Relaxed structures from a DFT study of Si on O's site in ZnInGaO4 (R3m)

They can include metastable forms and reference structures, such as a clean host or a free molecule. Learned potentials proposed many of the starting structures, and made any amorphous part.

A periodic cell (Ga25In25O99SiZn25, charge +6), relaxed in r2SCAN:
175
Lattice="-8.2766 -4.7785 8.5883 0 9.557 8.5883 -8.2766 4.7785 -8.5883" pbc="T T T"
Zn -8.351 4.682 -8.394
O -8.274 4.891 -6.228
Ga -9.951 3.827 -6.045
Ga -6.627 3.835 -6.037
Ga -8.27 6.682 -5.691
O -9.871 3.865 -4.124
O -6.631 3.893 -4.117
O -8.247 6.705 -3.889
In -13 2.05 -3.388
In -6.631 1.903 -3.057
In -11.542 4.857 -3.052
In -9.86 1.912 -3.029
In -3.398 1.91 -3.032
In -8.32 10.462 -3.009
In -8.273 4.757 -2.886
In -4.993 4.754 -2.882
In -9.964 7.662 -2.874
In -6.634 7.659 -2.733
O -11.552 2.898 -2.079
O -8.255 2.831 -1.952
O -5.005 2.827 -1.948
O -9.96 5.728 -1.915
O -6.634 5.695 -1.859
O -8.324 8.639 -1.871
Si -14.866 1.284 -1.37
O -13.607 1.804 -0.243
Zn -11.647 2.866 -0.111
Zn -8.321 2.832 0.022
Zn -4.994 2.833 0.026
Zn -6.625 11.419 -0.021
Zn -9.994 5.703 0.056
Zn -6.642 5.699 0.103
Zn -3.303 5.734 0.059
Zn -8.313 8.602 0.101
Zn -4.954 8.611 0.099
Zn -13.174 -0.097 0.197
Zn -14.923 3.1 0.439
O -10.036 1.897 0.515
O -6.65 1.874 0.539
O -3.265 1.904 0.517
O -11.7 4.738 0.543
O -8.329 4.744 0.542
O -4.947 4.747 0.545
O -9.997 7.634 0.547
O -6.629 7.642 0.543
O -8.299 10.547 0.564
O -11.781 2.786 2.332
O -1.497 2.802 2.32
O -13.258 0.104 2.368
O -14.913 2.797 2.434
Ga -11.578 -0.957 2.548
Ga -8.275 -0.929 2.504
Ga -4.984 -0.911 2.491
O -9.945 -0.004 2.482
O -6.635 -0.001 2.493
O -3.306 0.003 2.464
Ga -10.012 1.905 2.488
Ga -6.644 1.916 2.486
Ga -3.265 1.913 2.49
O -8.341 2.821 2.461
O -4.944 2.821 2.461
Ga -11.653 4.743 2.516
Ga -8.315 4.746 2.487
Ga -4.96 4.744 2.492
Ga -1.621 4.762 2.527
O -9.999 5.688 2.461
O -6.636 5.701 2.461
O -3.279 5.697 2.469
Ga -9.94 7.61 2.498
Ga -6.63 7.632 2.498
Ga -3.319 7.621 2.507
O -11.59 8.599 2.504
O -8.297 8.601 2.458
O -4.965 8.604 2.464
Ga -11.575 10.487 2.511
Ga -8.283 10.519 2.522
Ga -4.97 10.52 2.524
O -9.956 11.485 2.509
O -6.628 11.504 2.506
Ga -14.91 4.883 2.643
O -13.258 5.785 2.59
Ga -13.235 7.686 2.555
Ga -13.286 1.897 2.899
O -8.315 -0.808 4.447
O -4.939 -0.788 4.429
O -6.635 1.949 4.42
O -10.039 1.961 4.44
O -3.229 1.966 4.437
O -8.302 4.758 4.415
O -4.964 4.758 4.419
O -9.909 7.602 4.432
O -6.631 7.639 4.422
O -3.357 7.605 4.439
O -11.663 -0.917 4.472
O -14.91 4.695 4.535
O -11.61 4.688 4.466
O -1.653 4.694 4.471
O -13.155 7.638 4.525
O -11.479 10.419 4.469
O -8.271 10.505 4.461
O -4.991 10.505 4.463
O -13.299 1.922 4.702
In -8.518 -2.735 5.241
In -6.633 5.717 5.443
In -14.898 8.402 5.39
In -9.993 0.078 5.532
In -6.628 0.084 5.48
In -8.301 2.873 5.476
In -4.967 2.873 5.478
In -9.933 5.696 5.487
In -3.332 5.699 5.492
In -11.486 8.539 5.525
In -1.769 8.542 5.514
In -8.264 8.584 5.5
In -5.001 8.587 5.506
In -13.214 5.679 5.573
In -11.579 2.88 5.714
O -6.6 -2.199 6.135
O -13.642 9.835 6.435
O -9.984 -1.878 6.532
O -6.635 3.818 6.519
O -8.28 6.668 6.52
O -4.986 6.67 6.52
O -8.27 0.963 6.592
O -4.992 0.966 6.591
O -9.887 3.835 6.641
O -3.378 3.837 6.643
O -14.903 6.648 6.584
O -11.568 6.681 6.609
O -1.692 6.688 6.607
O -9.936 9.534 6.609
O -6.634 9.531 6.598
O -3.319 9.536 6.608
O -11.582 0.946 6.677
O -13.219 3.857 6.717
O -7.835 -3.033 8.322
Zn -6.626 3.809 8.423
Zn -8.311 6.703 8.422
Zn -4.946 6.709 8.421
Zn -10.032 -1.819 8.473
Zn -4.968 1.041 8.555
Zn -8.299 1.062 8.554
Zn -9.899 3.842 8.604
Zn -3.358 3.836 8.607
Zn -11.558 6.646 8.579
Zn -1.692 6.648 8.577
Zn -9.9 9.543 8.574
Zn -6.641 9.532 8.553
Zn -3.353 9.544 8.571
O -6.627 5.745 9.006
O -9.861 0.003 9.139
O -11.539 2.875 9.145
O -14.898 8.582 9.09
O -11.555 8.568 9.134
O -1.696 8.573 9.123
O -6.642 0.157 9.238
O -8.203 2.94 9.217
O -5.058 2.927 9.211
O -13.229 5.772 9.156
O -9.854 5.768 9.193
O -3.401 5.769 9.186
O -8.277 8.516 9.175
O -4.988 8.527 9.166
Ga -6.625 5.745 10.824
O -9.942 3.824 11.116
Ga -9.948 5.714 11.111
O -11.573 6.702 11.109
O -8.284 1.01 11.177
Ga -8.296 2.911 11.152
O -6.625 3.978 11.447
O -8.171 6.63 11.434
O -5.078 6.635 11.43
O -8.372 2.858 13.117
O -10.048 5.656 13.069
O -7.837 5.072 14.972

A periodic cell (Ga9In9O35SiZn9, charge +5, atomic moments summing to 0.6 μB), relaxed in r2SCAN:
63
Lattice="-4.966 -8.6013 0 4.966 -8.6013 0 -1.6553 -4.7785 8.5883" pbc="T T T"
Zn 3.367 -5.863 0.032
Zn 0.027 -11.685 0.235
Zn 1.62 -3.204 0.224
O -3.164 -9.505 0.346
O 3.438 -9.575 0.529
Zn -0.715 -8.251 0.463
O 0.055 -15.371 0.555
O -1.634 -12.598 0.6
O 1.673 -12.507 0.581
O 1.577 -6.732 0.564
O -1.602 -6.618 0.622
O -0.11 -3.841 0.572
O -3.283 -11.452 2.339
O -1.452 -8.675 2.347
O 1.558 -8.721 2.298
O -0.011 -11.391 2.421
O 0.104 -17.28 2.526
Ga 0.035 -15.357 2.5
O 3.268 -11.461 2.516
Ga -3.197 -9.567 2.482
Ga 3.35 -9.582 2.487
Ga 1.663 -6.758 2.522
Ga -0.038 -3.765 2.508
O -1.646 -14.408 2.572
O 1.653 -14.36 2.588
Ga -1.655 -12.474 2.567
Ga 1.66 -12.451 2.571
Ga -1.675 -6.679 2.561
O 0.016 -5.726 2.695
Ga 0.065 -9.615 2.961
O -1.681 -18.114 4.448
O -4.926 -12.272 4.406
O -3.161 -9.589 4.403
O -3.275 -15.41 4.493
O -0.011 -15.349 4.497
O -1.668 -12.385 4.489
O 1.579 -12.407 4.5
O -1.684 -6.862 4.477
O 0.041 -9.461 4.773
In -0.071 -5.672 5.072
In 0.096 -17.287 5.357
In -1.64 -14.309 5.369
In 1.643 -14.354 5.535
In 3.301 -11.474 5.532
In -3.316 -11.435 5.551
In 0.01 -11.498 5.692
In -1.716 -8.629 5.666
In 1.785 -8.623 5.706
O -3.554 -13.443 6.535
O -1.605 -4.839 6.463
O -0.081 -13.45 6.635
O -4.961 -10.479 6.562
O -1.673 -10.535 6.644
O -3.348 -7.668 6.597
O 1.696 -10.546 6.673
O 0.447 -7.292 6.924
Si -3.835 -14.582 7.67
O -2.289 -14.754 8.228
Zn -1.603 -4.774 8.421
Zn 1.574 -16.252 8.55
Zn 0.32 -13.312 8.503
Zn -4.955 -10.565 8.521
Zn -1.658 -10.439 8.564

A periodic cell (Ga9In9O35SiZn9, charge +5, atomic moments summing to 0.7 μB), relaxed in r2SCAN:
63
Lattice="-4.966 -8.6013 0 4.966 -8.6013 0 -1.6553 -4.7785 8.5883" pbc="T T T"
Zn 1.599 -14.331 0.024
Zn 3.273 -11.432 0.025
Zn 0.028 -11.488 0.178
Zn -1.479 -8.461 0.293
Zn 1.612 -3.096 0.279
O 1.661 -6.699 0.382
O -0.086 -15.289 0.52
O 1.656 -12.432 0.511
O 3.258 -9.494 0.519
O -1.634 -12.559 0.582
O 0.127 -9.517 0.584
O -1.624 -6.605 0.563
O -0.063 -3.906 0.563
O 0.16 -17.303 2.197
Ga 1.657 -6.699 2.21
O -3.316 -11.385 2.336
O -1.735 -8.649 2.339
Ga 0.007 -15.371 2.449
O 1.603 -14.345 2.433
O 3.284 -11.428 2.43
Ga -1.655 -12.429 2.511
Ga 1.654 -12.432 2.498
O -0.005 -11.473 2.456
Ga 0.001 -9.565 2.513
Ga 3.373 -9.535 2.451
Ga -1.731 -6.696 2.494
Ga -0.038 -3.763 2.492
O -1.744 -14.419 2.772
Ga -3.291 -9.575 2.777
O 1.677 -8.492 2.774
O 0.07 -5.782 2.757
O -1.473 -18.107 4.424
O 0.04 -15.488 4.422
O 1.677 -12.446 4.431
O -1.731 -12.314 4.411
O -4.95 -12.228 4.394
O -0.14 -9.56 4.412
O -1.819 -6.817 4.397
O -3.302 -9.57 4.584
In -0.267 -5.588 5.021
In -1.537 -14.303 5.126
In 1.677 -8.732 5.131
In 1.614 -14.347 5.538
In -0.005 -11.474 5.47
In 3.289 -11.439 5.537
In -3.321 -11.469 5.611
In -1.667 -8.606 5.613
In 0.063 -17.248 5.663
O -3.382 -13.72 6.187
O 0.244 -7.445 6.217
O -0.088 -13.413 6.442
O 1.633 -10.433 6.443
O -1.633 -4.8 6.518
O -4.984 -10.548 6.646
O -1.641 -10.531 6.568
O -3.297 -7.626 6.646
O -2.19 -15.943 6.745
Si -3.606 -15.13 7.022
O -4.358 -14.685 8.379
Zn 0.013 -13.408 8.368
Zn 1.682 -10.517 8.37
Zn 3.193 -13.32 8.461
Zn -1.666 -10.516 8.471

A periodic cell (Ga25In25O99SiZn25, charge +5, atomic moments summing to 0.6 μB), relaxed in r2SCAN:
175
Lattice="-8.2766 -4.7785 8.5883 0 9.557 8.5883 -8.2766 4.7785 -8.5883" pbc="T T T"
Zn -8.245 4.76 -8.394
Ga -6.609 3.815 -6.058
O -8.275 4.777 -6.1
Ga -9.914 3.79 -5.996
Ga -8.239 6.69 -5.996
O -6.617 3.82 -4.12
O -9.977 3.857 -4.094
O -8.329 6.712 -4.094
In -3.591 2.073 -3.573
In -9.941 1.898 -3.052
In -6.614 7.659 -3.052
In -13.209 1.904 -3.002
In -6.702 1.908 -3.024
In -8.287 4.784 -3.03
In -5.004 4.85 -3.024
In -8.253 10.487 -3.002
In -11.583 4.755 -2.874
In -9.91 7.653 -2.875
O -4.949 2.858 -2.071
O -8.301 2.872 -1.986
O -6.638 5.752 -1.986
O -11.578 2.825 -1.946
O -9.901 5.716 -1.923
O -8.236 8.613 -1.946
Si -2.029 1.17 -1.494
O -2.767 1.595 -0.118
Zn -5.112 2.951 -0.132
Zn -13.237 0.007 -0.007
Zn -11.576 2.852 0.025
Zn -8.286 2.862 -0.022
Zn -9.916 5.725 0.042
Zn -6.621 5.745 -0.022
Zn -8.258 8.598 0.025
Zn -6.624 11.46 -0.007
Zn -13.255 5.727 0.059
Zn -11.587 8.615 0.059
O -13.255 1.914 0.535
O -9.911 1.89 0.53
O -6.593 1.879 0.505
O -11.585 4.769 0.533
O -8.243 4.759 0.532
O -4.924 4.77 0.505
O -9.923 7.648 0.533
O -6.592 7.638 0.53
O -8.284 10.521 0.535
O -4.821 2.783 2.288
Ga -11.58 -0.886 2.444
O -13.254 0.009 2.445
O -3.331 0.073 2.416
O -1.73 2.847 2.42
Ga -5.023 10.471 2.444
O -6.634 11.474 2.446
Ga -8.303 -0.936 2.5
O -9.924 0.018 2.463
O -6.64 -0.007 2.497
Ga -13.241 1.925 2.51
Ga -9.901 1.933 2.482
Ga -6.571 1.901 2.492
O -8.218 2.843 2.468
O -14.893 2.882 2.549
O -11.576 2.852 2.466
Ga -4.932 4.74 2.492
Ga -14.903 4.787 2.531
Ga -11.576 4.768 2.489
Ga -8.246 4.761 2.479
O -13.244 5.722 2.454
O -9.908 5.72 2.473
O -6.572 5.696 2.468
O -3.314 5.754 2.497
Ga -13.215 7.63 2.485
Ga -9.917 7.64 2.489
Ga -6.624 7.609 2.482
Ga -3.34 7.658 2.5
O -11.577 8.609 2.454
O -8.258 8.599 2.467
O -4.978 8.586 2.463
Ga -11.597 10.513 2.531
Ga -8.287 10.504 2.51
O -9.942 11.456 2.549
Ga -5.022 -0.981 2.594
Ga -1.661 4.839 2.595
Ga -3.295 1.901 2.863
O -11.6 -0.758 4.392
O -6.532 1.94 4.443
O -9.91 1.954 4.42
O -4.946 4.687 4.443
O -11.587 4.768 4.421
O -8.251 4.764 4.415
O -13.163 7.599 4.426
O -6.647 7.605 4.42
O -9.923 7.651 4.421
O -5.143 10.424 4.393
O -4.938 -0.938 4.506
O -8.297 -0.849 4.463
O -13.244 1.926 4.46
O -1.657 4.745 4.506
O -14.899 4.797 4.481
O -3.413 7.609 4.463
O -11.604 10.504 4.481
O -8.29 10.507 4.46
O -3.302 1.905 4.671
In -8.149 -2.786 5.282
In -1.662 8.449 5.283
In -9.918 5.726 5.434
In -9.937 0.105 5.487
In -11.582 2.882 5.49
In -8.249 2.879 5.472
In -13.212 5.699 5.517
In -6.618 5.704 5.472
In -14.74 8.51 5.481
In -11.542 8.593 5.517
In -8.287 8.589 5.49
In -5.059 8.553 5.488
In -6.597 0.047 5.56
In -3.339 5.689 5.559
In -4.98 2.874 5.699
O -10.054 -2.198 6.268
O -3.126 9.801 6.271
O -9.916 3.828 6.519
O -11.56 6.674 6.528
O -8.273 6.673 6.519
O -6.658 -1.92 6.555
O -11.56 0.958 6.598
O -8.288 0.972 6.592
O -13.216 3.817 6.599
O -6.66 3.845 6.627
O -14.87 6.705 6.611
O -4.985 6.691 6.592
O -1.666 6.724 6.555
O -13.242 9.525 6.611
O -9.913 9.536 6.599
O -6.61 9.532 6.598
O -4.993 0.941 6.677
O -3.312 3.852 6.677
Zn -9.932 3.807 8.425
Zn -11.617 6.707 8.432
Zn -8.263 6.697 8.425
Zn -6.58 -1.883 8.54
Zn -1.658 6.638 8.54
Zn -11.582 1.014 8.56
Zn -8.243 1.033 8.56
Zn -13.231 3.817 8.553
Zn -6.65 3.839 8.59
Zn -5.017 6.619 8.56
Zn -6.67 9.524 8.56
Zn -9.922 9.55 8.553
Zn -9.757 -1.739 8.949
Zn -3.374 9.31 8.942
O -9.94 5.739 9.015
O -6.674 0.001 9.15
O -5.001 2.887 9.121
O -13.185 5.756 9.13
O -3.338 5.778 9.15
O -11.578 8.541 9.131
O -14.888 8.595 9.115
O -8.205 -2.848 9.183
O -9.916 0.106 9.163
O -11.524 2.922 9.159
O -8.341 2.929 9.184
O -6.708 5.757 9.184
O -8.293 8.519 9.16
O -5.052 8.532 9.163
O -1.635 8.527 9.181
Ga -9.931 5.734 10.842
O -8.286 0.994 11.143
Ga -8.255 2.889 11.111
O -6.604 3.813 11.104
Ga -6.629 5.704 11.111
O -5.004 6.678 11.143
O -9.937 3.928 11.378
O -11.518 6.65 11.351
O -8.37 6.641 11.378
O -8.176 2.89 13.101
O -6.591 5.635 13.102
O -8.89 5.132 15.419

A periodic cell (Ga9In9O35SiZn9, charge +5, atomic moments summing to 0.6 μB), relaxed in r2SCAN:
63
Lattice="-4.966 -8.6013 0 4.966 -8.6013 0 -1.6553 -4.7785 8.5883" pbc="T T T"
Zn 0.036 -11.337 0.034
Zn -1.685 -8.587 0.033
Zn -0.029 -5.715 0.029
Zn 1.613 -8.52 0.078
Zn -1.916 -13.942 0.25
Zn -4.949 -8.779 0.229
Zn -3.112 -5.623 0.233
O -0.049 -15.228 0.323
O 1.652 -12.345 0.539
O -0.015 -3.78 0.54
O -3.272 -9.592 0.616
O 3.261 -9.554 0.553
O -0.039 -9.484 0.611
O -1.622 -6.721 0.634
O 1.644 -6.609 0.603
O -1.595 -14.201 2.344
O -0.147 -11.474 2.328
O 0.004 -17.094 2.41
O 1.584 -14.343 2.421
O -3.202 -11.504 2.383
Ga 0.072 -3.836 2.436
Ga 1.53 -12.412 2.457
Ga 3.269 -9.444 2.469
O 1.605 -8.551 2.538
O 3.284 -11.447 2.564
Ga -3.307 -9.56 2.599
Ga -0.042 -9.526 2.571
Ga -1.668 -6.669 2.612
Ga 1.629 -6.644 2.562
O -0.028 -5.719 2.562
Ga -0.033 -15.24 2.733
O -1.687 -8.571 2.736
Ga -1.66 -12.394 2.889
O -1.647 -18.028 4.43
O -4.84 -12.404 4.413
O 1.475 -12.433 4.41
O -3.225 -15.206 4.478
O -3.454 -9.611 4.549
O -0.081 -15.229 4.59
O 0.056 -9.625 4.554
O -1.705 -6.525 4.578
O -1.665 -12.412 4.698
In 3.284 -11.474 4.708
In -1.684 -8.569 5.52
In 1.646 -8.526 5.5
In 0.039 -5.702 5.501
In -0.052 -17.15 5.624
In 1.593 -14.286 5.633
In -3.343 -11.447 5.688
In -0.023 -11.431 5.72
In -1.687 -14.306 5.76
O -3.336 -7.625 6.601
O 0 -7.607 6.588
O -0.356 -19.226 6.737
O -1.728 -16.278 6.701
O -3.418 -13.343 6.671
O 0.019 -13.325 6.712
O 3.247 -12.929 6.691
O -1.706 -10.434 6.662
O 1.892 -10.585 6.751
Si -1.729 -19.985 7.3
Zn 1.665 -16.217 8.543
Zn -0.03 -7.625 8.541

A periodic cell (Ga9In9O35SiZn9, charge +6), relaxed in HSE06:
63
Lattice="-4.966 -8.6013 0 4.966 -8.6013 0 -1.6553 -4.7785 8.5883" pbc="T T T"
Zn -1.683 -8.611 0.047
Zn -0.049 -5.732 0.012
Zn 1.609 -8.662 0.054
O -0.073 -14.339 0.172
Zn 0.245 -11.357 0.201
Zn 3.105 -6.119 0.29
Zn -3.034 -5.655 0.309
O -3.36 -9.54 0.555
O -0.031 -9.545 0.605
O 3.31 -9.539 0.595
O -0.029 -3.842 0.58
O 1.83 -12.359 0.66
O -1.594 -6.756 0.658
O 1.494 -6.789 0.666
O -0.117 -11.575 2.299
O -3.174 -11.55 2.261
O -0.004 -17.045 2.424
O -1.651 -14.316 2.4
O 1.584 -14.398 2.483
Ga -3.31 -9.569 2.5
Ga 3.32 -9.513 2.527
Ga 0.067 -3.858 2.503
Ga 1.63 -12.45 2.558
Ga -0.06 -9.597 2.554
O -1.678 -8.636 2.592
Ga -1.648 -6.738 2.63
Ga 1.583 -6.716 2.644
O -0.014 -5.748 2.624
O 3.344 -11.471 2.734
O 1.612 -8.627 2.672
Ga -0.031 -15.238 2.844
Ga -1.668 -12.451 2.817
O -3.361 -9.674 4.445
O -1.61 -18.09 4.492
O 1.495 -12.474 4.463
O -4.791 -12.436 4.464
O -0.042 -9.706 4.496
O -1.688 -6.687 4.55
O -3.206 -15.248 4.576
O -1.659 -12.426 4.62
O -0.129 -15.255 4.691
In 3.32 -11.609 5.027
In 1.56 -8.599 5.294
In 0.09 -17.207 5.428
In -1.671 -8.631 5.53
In -0.003 -5.743 5.583
In 1.655 -14.334 5.667
In -1.696 -14.238 5.707
In -3.315 -11.478 5.651
In -0.024 -11.489 5.665
O -1.69 -10.504 6.644
O 1.871 -10.507 6.593
O -3.336 -7.689 6.589
O 0.038 -7.707 6.593
O -1.655 -4.672 6.558
O -0.267 -19.046 6.664
O -3.352 -13.378 6.68
O -0.003 -13.371 6.697
O -1.776 -16.9 7.02
Si -1.711 -18.525 7.258
Zn -3.251 -7.613 8.538
Zn -0.234 -7.539 8.494
Zn -1.672 -4.937 8.469

A periodic cell (Ga9In9O35SiZn9, charge +5, net moment 1 μB), relaxed in HSE06:
63
Lattice="-4.966 -8.6013 0 4.966 -8.6013 0 -1.6553 -4.7785 8.5883" pbc="T T T"
Zn -1.631 -14.366 0.024
Zn -4.928 -8.679 0.019
Zn -3.295 -5.79 0.014
Zn -0.018 -5.74 0.015
Zn -1.507 -2.875 0.01
Zn 0.19 -11.841 0.212
Zn 1.874 -8.56 0.248
Zn -1.811 -8.544 0.248
O 0.022 -9.628 0.295
O 0.016 -15.352 0.548
O -1.612 -12.459 0.56
O -3.317 -9.633 0.605
O 3.382 -9.646 0.628
O -1.654 -6.684 0.599
O 1.666 -6.685 0.563
O 0.028 -3.863 0.609
O 0.163 -11.482 2.336
Ga 0.086 -15.36 2.442
O 1.673 -14.228 2.369
Ga -1.642 -12.374 2.45
O -1.564 -8.674 2.43
O 1.633 -8.687 2.42
O 3.262 -11.557 2.545
Ga 1.585 -6.748 2.471
O 0.016 -17.256 2.566
O -1.641 -14.365 2.57
O -3.309 -11.516 2.561
Ga -3.297 -9.616 2.566
Ga 3.339 -9.619 2.611
Ga -1.64 -6.698 2.563
O -0.004 -5.757 2.577
Ga 0.016 -3.867 2.572
Ga 0.033 -9.605 2.732
Ga 1.682 -12.457 2.917
O 0.138 -15.338 4.421
O -1.543 -12.315 4.403
O 1.612 -6.817 4.428
O -3.244 -9.569 4.488
O -1.705 -6.757 4.475
O -1.658 -18.154 4.573
O -4.899 -12.481 4.59
O 0.024 -9.633 4.577
In -1.63 -14.34 4.712
O 1.582 -12.505 4.745
In 0.062 -17.246 5.499
In -3.269 -11.461 5.517
In -0.022 -5.819 5.503
In -1.641 -8.641 5.603
In 1.654 -8.64 5.625
In 1.692 -14.44 5.668
In -0.012 -11.472 5.731
In 3.358 -11.503 5.714
O -1.681 -10.576 6.644
O -4.911 -10.502 6.646
O 0.022 -7.661 6.607
O -1.617 -4.86 6.642
O -1.603 -15.98 6.733
O -2.942 -13.632 6.663
O -0.272 -13.627 6.742
O 1.679 -10.527 6.669
O -3.344 -7.712 6.665
Si -1.631 -14.419 7.278
Zn 0.011 -7.687 8.58

A periodic cell (Ga9In9O35SiZn9, charge +4), relaxed in HSE06:
63
Lattice="-4.966 -8.6013 0 4.966 -8.6013 0 -1.6553 -4.7785 8.5883" pbc="T T T"
Zn -3.261 -5.865 0.092
Zn -1.518 -2.845 0.092
Zn -0.159 -11.378 0.337
O -0.058 -15.3 0.492
O 1.666 -12.429 0.515
O -3.335 -9.545 0.458
O 3.289 -9.503 0.494
O -1.73 -12.454 0.606
O -0.012 -9.481 0.606
O -1.611 -6.711 0.632
O 1.668 -6.699 0.561
O 0.039 -3.852 0.632
Ga -0.035 -15.15 2.341
Ga -3.219 -9.611 2.31
Ga 3.17 -9.597 2.343
O -0.008 -17.196 2.512
O 1.62 -14.32 2.511
O -0.016 -11.46 2.464
O 3.279 -11.445 2.512
Ga 1.654 -6.689 2.515
O -1.659 -14.321 2.633
Ga -1.706 -12.413 2.578
Ga 1.643 -12.418 2.58
O -3.322 -11.424 2.573
Ga -0.037 -9.52 2.577
O -1.7 -8.614 2.57
O 1.639 -8.606 2.636
Ga -1.65 -6.694 2.576
O 0.02 -5.746 2.636
Ga 0.006 -3.826 2.576
Si -0.002 -17.2 4.189
O -1.413 -17.992 4.434
O -0.022 -15.583 4.434
O -3.242 -15.33 4.547
O -4.985 -12.364 4.507
O -1.699 -12.358 4.494
O 1.634 -12.413 4.499
O -0.083 -9.555 4.493
O -3.585 -9.399 4.452
O -1.717 -6.705 4.507
In -1.703 -14.251 5.479
In -0.034 -11.45 5.529
In 1.557 -8.604 5.474
In -0.016 -5.726 5.523
In 1.657 -14.344 5.576
In 3.318 -11.467 5.578
In -3.377 -11.424 5.605
In -1.728 -8.566 5.606
O -0.047 -13.438 6.513
O 1.682 -10.442 6.512
O -3.329 -13.37 6.579
O -1.723 -10.474 6.584
O -0.016 -7.636 6.578
O -1.667 -4.772 6.555
O -5.01 -10.496 6.703
O -3.348 -7.616 6.703
In -0.388 -16.98 6.928
Zn -0.053 -13.352 8.493
Zn 3.295 -13.372 8.466
Zn -3.301 -13.345 8.524
Zn 1.603 -10.482 8.492
Zn -0.026 -7.674 8.523
Zn -1.656 -10.514 8.584

A periodic cell (Ga9In9O35SiZn9, charge +2), relaxed in HSE06:
63
Lattice="-4.966 -8.6013 0 4.966 -8.6013 0 -1.6553 -4.7785 8.5883" pbc="T T T"
Zn 1.626 -2.897 0.029
Zn -1.805 -8.552 0.243
Zn 1.835 -8.588 0.221
O 0.009 -15.362 0.502
O 1.604 -12.456 0.515
O -1.662 -12.499 0.56
O 3.378 -9.654 0.59
O -3.351 -9.602 0.597
O -1.671 -6.659 0.604
O 1.646 -6.662 0.581
O -0.033 -3.842 0.555
O 1.58 -8.716 2.318
Ga 0.088 -15.398 2.396
Ga -1.632 -12.357 2.449
O 0.018 -11.371 2.437
O -1.554 -8.681 2.392
O 0.001 -17.28 2.498
O 1.653 -14.342 2.478
Ga 1.612 -12.44 2.49
O -3.334 -11.5 2.492
Ga 3.327 -9.644 2.548
Ga 1.549 -6.756 2.456
Ga -1.664 -6.69 2.541
O -0.034 -5.739 2.513
Ga -0.012 -3.856 2.515
O -1.635 -14.412 2.574
O 3.285 -11.55 2.582
Ga -3.315 -9.606 2.556
Ga 0.023 -9.575 2.86
O 0.181 -15.459 4.367
O -1.615 -12.345 4.38
O 1.485 -6.891 4.363
O -1.681 -18.179 4.464
O -4.897 -12.505 4.51
O 1.558 -12.498 4.488
O -3.249 -9.547 4.471
O -1.667 -6.775 4.452
In -1.653 -14.515 4.697
O 0.076 -9.504 4.679
In 0 -17.281 5.534
In 1.668 -14.386 5.479
In -3.282 -11.45 5.489
In 3.304 -11.527 5.499
In -0.022 -5.798 5.476
In -0.005 -11.452 5.577
In -1.651 -8.593 5.656
In 1.803 -8.598 5.873
O -1.666 -4.847 6.544
O 1.671 -10.663 6.619
O -4.954 -10.577 6.551
O -1.673 -10.509 6.608
O -3.377 -7.627 6.596
O -0.009 -7.573 6.654
O -3.133 -13.171 6.84
O -0.167 -13.2 6.851
Si -1.662 -13.951 6.971
Zn -1.686 -16.588 8.208
O -1.668 -14.491 8.509
Zn -4.961 -10.538 8.519
Zn -1.653 -4.859 8.513
Zn 1.664 -10.578 8.553
Zn -1.687 -10.513 8.567
Zn -3.346 -7.708 8.564

A periodic cell (Ga9In9O35SiZn9, charge +3, net moment 1 μB), relaxed in HSE06:
63
Lattice="-4.966 -8.6013 0 4.966 -8.6013 0 -1.6553 -4.7785 8.5883" pbc="T T T"
Zn -3.261 -5.853 0.082
Zn -1.528 -2.85 0.082
Zn -0.169 -11.375 0.34
O -0.053 -15.302 0.493
O 1.665 -12.427 0.516
O -3.325 -9.552 0.453
O 3.293 -9.507 0.495
O -1.733 -12.458 0.613
O -0.008 -9.478 0.61
O -1.613 -6.705 0.627
O 1.669 -6.699 0.58
O 0.033 -3.852 0.628
Ga -0.03 -15.149 2.342
Ga -3.207 -9.619 2.302
Ga 3.174 -9.599 2.343
O 0.004 -17.206 2.489
O 1.623 -14.317 2.505
O -0.021 -11.457 2.46
O 3.278 -11.446 2.508
Ga 1.657 -6.691 2.531
O -1.654 -14.322 2.637
Ga -1.706 -12.417 2.588
Ga 1.641 -12.415 2.58
O -3.323 -11.43 2.563
Ga -0.034 -9.519 2.584
O -1.695 -8.611 2.557
O 1.642 -8.612 2.64
Ga -1.653 -6.691 2.575
O 0.017 -5.744 2.637
Ga 0.001 -3.825 2.575
Si 0.015 -17.209 4.167
O -1.389 -17.997 4.42
O 0.002 -15.598 4.415
O -3.571 -9.407 4.429
O -3.249 -15.328 4.55
O -4.985 -12.36 4.508
O -1.704 -12.36 4.502
O 1.634 -12.411 4.494
O -0.085 -9.55 4.499
O -1.721 -6.709 4.508
In -1.7 -14.259 5.5
In 1.562 -8.603 5.488
In -0.019 -5.725 5.519
In 1.651 -14.342 5.579
In 3.314 -11.463 5.582
In -3.379 -11.419 5.611
In -0.033 -11.45 5.552
In -1.736 -8.569 5.611
O -0.043 -13.436 6.524
O 1.685 -10.44 6.52
O -3.338 -13.365 6.582
O -1.732 -10.468 6.594
O -0.025 -7.634 6.58
O -1.663 -4.776 6.557
O -5.012 -10.472 6.699
O -3.371 -7.627 6.699
In -0.438 -16.953 6.92
Zn -3.295 -13.339 8.523
Zn -0.048 -13.347 8.494
Zn 1.603 -10.488 8.493
Zn -0.028 -7.683 8.521
Zn -1.667 -4.773 8.463
Zn -1.65 -10.517 8.584
